Crystal record: YbHg2 (P6/mmm)

The starting structure is Crystallography Open Database 1523875.

How was it computed?
Structure relaxed by r2SCAN in our DFT code. Also run on that structure: the hybrid HSE06 (our DFT code). Relaxed separately: PBEsol (our DFT code).

Computing times, on virtual CPUs of a shared Intel Xeon server
Method | k-points | One run
r2SCAN (our DFT code) | 9×9×11 | 52 s on 1 CPU
r2SCAN (VASP) | 9×9×11 | not given
PBEsol (our DFT code) | 9×9×11 | 31 s on 1 CPU
HSE06 (our DFT code) | 9×9×10 | 1.9 min on 8 CPUs
HSE03 (our DFT code) | 9×9×10 | 1.8 min on 8 CPUs
One run is the wall time to compute the 3-atom cell from scratch, at fixed geometry with those k-points, plus any analysis of its bands, orbitals and charges, which differs between methods.

HSE06 tends to make a metal's bands too wide and its moments too large, so a GGA is often nearer to measurement. The density of states is a broadened average over interpolated bands, and can be 20% or more from the value at the Fermi level itself.

Where are the atoms?
The crystal is hexagonal (P6/mmm). Its primitive cell in JSON:
{"lattice_angstrom": [[4.9145, 0.0, 0.0], [-2.4572, 4.256, 0.0], [0.0, 0.0, 3.4744]], "species": ["Yb", "Hg", "Hg"], "fractional": [[0.0, 0.0, 0.0], [0.3333, 0.6667, 0.5], [0.6667, 0.3333, 0.5]]}

What does the calculation predict?
Property | Method and value
Formation energy (eV/atom) | r2SCAN gives −0.516, PBEsol gives −0.527
Volume per atom (Å³) | r2SCAN gives 24.22, PBEsol gives 23.32
Bulk modulus (GPa) | PBEsol gives 58
Density of states at E_F (states/eV per atom) | r2SCAN gives 1.81, HSE06 gives 0.40, PBEsol gives 1.82
Shear modulus (GPa) | PBEsol gives 25
Debye temperature from elasticity (K) | PBEsol gives 157

It has no band gap in r2SCAN. It has none in HSE06 or HSE03 either. In VASP, r2SCAN gives a formation energy of −0.633 eV/atom and a density of states at E_F of 0.41 states/eV per atom. The machine-learned potential PET-OMat-S disagrees on the formation energy, giving −0.358 eV/atom.

What is known of its stability?
At 0 K, PBEsol finds no imaginary vibration at the zone centre, though the machine-learned potential PET-OMat-S finds it unstable, with imaginary vibration in a supercell of 48 atoms (down to 32i cm⁻¹).